Relaxed structures: HfZrSi2O8

In HfZrSi2O8, one Si atom in 6 (site 2 of 2) was replaced by Al, Ge or In. All runs used one cell of 36 atoms, in which the atoms and the lattice relaxed.

Ge substituting for Si (site 2 of 2) in HfZrSi2O8 (I-4m2), 1 in 6, relaxed in PBEsol (GPAW) (doubtful):
{"group": "I-4m2", "cell": {"a": 6.625, "c": 18.106}, "sites": [["Ge", "2a", 0, 0, 0], ["Hf", "2b", 0, 0, 0.5], ["Hf", "4e", 0, 0, 0.169], ["O", "8i", 0, 0.184, 0.3944], ["O", "8i", 0, 0.1845, 0.7271], ["O", "8i", 0, 0.1898, 0.067], ["O", "8i", 0, 0.3149, 0.1904], ["O", "8i", 0, 0.3153, 0.8556], ["O", "8i", 0, 0.3156, 0.5225], ["Si", "2c", 0, 0.5, 0.25], ["Si", "4e", 0, 0, 0.3338], ["Si", "4f", 0, 0.5, 0.5836], ["Zr", "2d", 0, 0.5, 0.75], ["Zr", "4f", 0, 0.5, 0.0852]]}

In substituting for Si (site 2 of 2) in HfZrSi2O8 (I-4m2), 1 in 6, spin-polarized, relaxed in PBEsol (GPAW):
{"group": "I-4m2", "cell": {"a": 6.631, "c": 18.526}, "sites": [["Hf", "2b", 0, 0, 0.5], ["Hf", "4e", 0, 0, 0.1711], ["In", "2a", 0, 0, 0], ["O", "8i", 0, 0.1831, 0.3935], ["O", "8i", 0, 0.1852, 0.7263], ["O", "8i", 0, 0.1968, 0.0778], ["O", "8i", 0, 0.3138, 0.1936], ["O", "8i", 0, 0.3151, 0.523], ["O", "8i", 0, 0.317, 0.8556], ["Si", "2c", 0, 0.5, 0.25], ["Si", "4e", 0, 0, 0.3336], ["Si", "4f", 0, 0.5, 0.5832], ["Zr", "2d", 0, 0.5, 0.75], ["Zr", "4f", 0, 0.5, 0.0901]]}
